Crystal record: CrHfCN (Pmma)

CrHfCN was modelled from CrHfN2 (I41/amd) by making a 2 + 2 superlattice of N and C (001) planes.

Method
The geometry is from PBEsol (VASP, 520 eV cutoff) under symmetry constraints. Single-point runs followed with the hybrid HSE06 (our DFT code).

Computing times, on virtual CPUs of a shared AMD EPYC server
Method | k-points | One run
PBEsol (VASP) | 7×7×4 | not given
r2SCAN+rVV10 (our DFT code) | 7×7×4 | 81 s on 2 CPUs
HSE06 (our DFT code) | 7×7×4 | 1.9 min on 16 CPUs
HSEsol (our DFT code) | 4×4×2 | 3.9 min on 2 CPUs
PBEsol+DMFT (w2dynamics) | 8×8×4 | not given
One run is the wall time to compute the 16-atom cell from scratch, at fixed geometry with those k-points, plus any analysis of its bands, orbitals and charges, which differs between methods. DMFT's k-points and times are for primitive cells, which can have fewer atoms, and one run covers its bands and all the iterations of its loop.

The formation energy's elemental references include diamond-cubic C. The anisotropy is the energy with the spins across an axis, as a mean over such directions, less that with them along it. Here that axis is the orthorhombic axis of 8.69 Å. It is the spin-orbit part alone, with no dipolar or shape energy, for a perfectly ordered crystal at 0 K, from the magnetic force theorem on a finer k-mesh than the one listed (in the first method, 15×15×8). In tests on 17 metals, PBEsol gave the measured sign for 16, but came within a factor of two for only 10. HSE06 tends to make a metal's bands too wide and its moments too large, so a GGA is often nearer to measurement. Bulk CrHfCN (2 + 2 superlattice) was computed with parallel spins. At its relaxed geometry under PBEsol, the lower of two antiparallel starts ends about 35 meV per magnetic atom higher, and no other order was tried.

Structure
The crystal is orthorhombic (Pmma). Its primitive cell in POSCAR format:
CrHfCN
1.0
4.3663 0 0
0 4.3643 0
0 0 8.693
C N Cr Hf
4 4 4 4
Direct
0.5 0.5 0.238
0 0.5 0.512
0.5 0 0.4891
0 0 0.2609
0 0 0.7507
0.5 0 0.9993
0 0.5 0.9953
0.5 0.5 0.7547
0.5 0 0.2557
0 0.5 0.7441
0.5 0.5 0.0059
0 0 0.4943
0 0 0.0025
0.5 0.5 0.4989
0 0.5 0.2511
0.5 0 0.7475

Stability
At 0 K, PBEsol in our DFT code finds no imaginary vibration at the zone centre.

Properties
Property | Method and value
Formation energy (eV/atom) | PBEsol gives −0.787
Spin moment per atom (μB) | PBEsol gives 0.55, HSE06 gives 0.66
Volume per atom (Å³) | PBEsol gives 10.35
Magnetocrystalline anisotropy (positive for an easy axis), in meV/atom | PBEsol gives 0.009

It has no band gap in PBEsol, and the states at the Fermi level are mainly Cr d. It has none in HSE06 either. Dynamical mean-field theory (PBEsol+DMFT in w2dynamics; U = 5.7 eV and J = 0.7 eV on Cr d; a static U of 6 eV on N p) describes the paramagnet at 600 K. Such results depend on U and J, and some true Mott insulators stay metals. The paramagnet is a bad metal, in which d electrons of Cr scatter too strongly to form quasiparticles, so it has no mass enhancement. It has unscreened d moments of up to 2.6 μB. These are doubtful, since the loop parted the Cr sites' d counts by 0.5 electrons, which may be an artefact of its fixed density.